Relaxed structures: TiTa2NbC4

Films of TiTa2NbC4 with (11-20) faces were cut to different thicknesses. Each has the bulk's composition, and bare surfaces. The in-plane lattice was held at the bulk's, and all atoms relaxed.

The (11-20) surface of TiTa2NbC4 (R3m), 4.7 Å film, relaxed in PBE:
24
Lattice="10.4121 0 0 -0.9506 5.3657 0 0 0 16.1461" pbc="T T F"
C 9.011 0.657 6.523
C 6.132 1.986 6.466
C 3.295 3.346 6.455
C 0.471 4.726 6.509
Ta 5.196 0.001 6.652
Ta 2.364 1.312 6.652
Ti -0.47 2.678 6.688
Nb 7.11 4.069 6.657
Ti 0.002 0 8.073
C 3.789 0.665 8.073
Nb 7.614 1.347 8.073
C 0.948 1.992 8.073
Ta 4.741 2.683 8.073
C 8.537 3.372 8.073
Ta 1.842 4.021 8.073
C 5.655 4.709 8.073
Ta 5.196 0.001 9.494
Ta 2.364 1.312 9.494
Ti -0.47 2.678 9.458
Nb 7.11 4.069 9.489
C 9.011 0.657 9.623
C 0.471 4.726 9.638
C 6.132 1.986 9.68
C 3.295 3.346 9.691

The (11-20) surface of TiTa2NbC4 (R3m), 6.3 Å film, relaxed in PBE:
32
Lattice="10.4121 0 0 -0.9506 5.3657 0 0 0 17.7192" pbc="T T F"
C 9.003 0.647 6.539
C 6.136 1.978 6.48
C 3.307 3.352 6.478
C 0.47 4.736 6.529
Ta 5.2 0.003 6.671
Ta 2.338 1.307 6.684
Ti -0.474 2.679 6.698
Nb 7.134 4.071 6.674
Ti 10.41 0.002 8.021
Nb 7.601 1.35 7.988
C 0.928 1.996 8.036
Ta 4.74 2.683 7.974
C 8.551 3.371 8.024
Ta 1.855 4.015 7.972
C 5.67 4.704 8.038
C 3.775 0.665 8.055
Ta 5.215 0.001 9.745
C 9.026 0.688 9.695
Ta 2.33 1.332 9.747
C 6.145 2.021 9.681
Ti 9.935 2.685 9.698
C 3.3 3.348 9.664
Nb 7.126 4.033 9.731
C 0.453 4.679 9.683
Nb 7.61 1.388 11.045
Ta 4.725 2.686 11.048
Ta 1.862 3.99 11.035
Ti -0.95 5.362 11.021
C 3.782 0.67 11.241
C 0.945 2.053 11.19
C 8.527 3.33 11.18
C 5.66 4.661 11.239

The (11-20) surface of TiTa2NbC4 (R3m), 7.9 Å film, relaxed in PBE:
40
Lattice="10.4121 0 0 -0.9506 5.3657 0 0 0 19.2923" pbc="T T F"
C 6.141 1.982 6.471
C 3.292 3.352 6.476
C 0.466 4.74 6.539
C 9.02 0.654 6.553
Ta 5.199 0.008 6.669
Ta 2.335 1.324 6.683
Ti -0.474 2.672 6.715
Nb 7.131 4.043 6.683
Nb 7.626 1.332 7.997
Ta 4.737 2.69 7.969
Ta 1.832 4.03 8.001
C 5.666 4.699 8.036
C 3.781 0.671 8.051
C 0.929 2.003 8.061
C 8.548 3.362 8.05
Ti -0.95 5.363 8.056
Ta 5.21 0.003 9.646
C 9.029 0.687 9.646
Ta 2.364 1.338 9.646
C 6.136 2.019 9.646
Ti 9.933 2.681 9.646
C 3.3 3.349 9.646
Nb 7.097 4.028 9.646
C 0.456 4.68 9.646
C 3.781 0.671 11.242
C 0.929 2.003 11.232
C 8.548 3.362 11.242
Ti -0.95 5.363 11.236
Nb 7.626 1.332 11.295
Ta 4.737 2.69 11.323
Ta 1.832 4.03 11.291
C 5.666 4.699 11.256
Ta 5.199 0.008 12.623
Ta 2.335 1.324 12.609
Ti -0.474 2.672 12.577
Nb 7.131 4.043 12.609
C 9.02 0.654 12.74
C 6.141 1.982 12.821
C 3.292 3.352 12.816
C 0.466 4.74 12.753
